Computed properties of MgZnPBr (R3m)

This crystal was built from MgHgAsBr (R3m; itself made from HgS by substitution) by replacing As by P, then replacing Hg by Zn.

How was it computed?
The geometry is from PBEsol (VASP, 500 eV cutoff) under symmetry constraints. Values from the machine-learned potential MACE-MPA-0 follow a separate relaxation.

Computing times, on virtual CPUs of a shared server
Method | k-points | One run
PBEsol (VASP) | 10×10×10 | 2 min on 1 CPU
MACE-MPA-0 | n/a | under 1 s on 1 CPU
One run is the wall time to compute the 4-atom cell from scratch, at fixed geometry with those k-points, plus any analysis of its bands, orbitals and charges, which differs between methods.

A machine-learned potential finds that this structure, once disturbed, distorts and gains at least 6 meV per atom. The formation energy's elemental references include the Br2 molecule and orthorhombic P.

What does the calculation predict?
Property | Method and value
Band gap (eV) | PBEsol gives 0.06
Formation energy (eV/atom) | PBEsol gives −0.503, MACE-MPA-0 gives −0.582
Volume per atom (Å³) | PBEsol gives 25.56, MACE-MPA-0 gives 26.21

The PBEsol gap is so narrow that the bands may be crossed or inverted.

What is known of its stability?
At 0 K, MACE-MPA-0 finds it unstable, with imaginary vibration at the zone centre (down to 49i cm⁻¹).

Where are the atoms?
The crystal is trigonal (R3m). Its primitive cell in fractional coordinates:
a, b, c = 4.23, 4.23, 7.034 Å; α, β, γ = 90°, 107.5°, 60°
Mg 0.9578 0.5211 0.4367
P 0.2596 0.8702 0.3894
Br 0.2461 0.3769 0.8692
Zn 0.0365 0.9818 0.0547

Mg has 1 Br at 2.85 and 3 P at 2.46 Å; Zn has 3 Br at 2.73 and 1 P at 2.21 Å.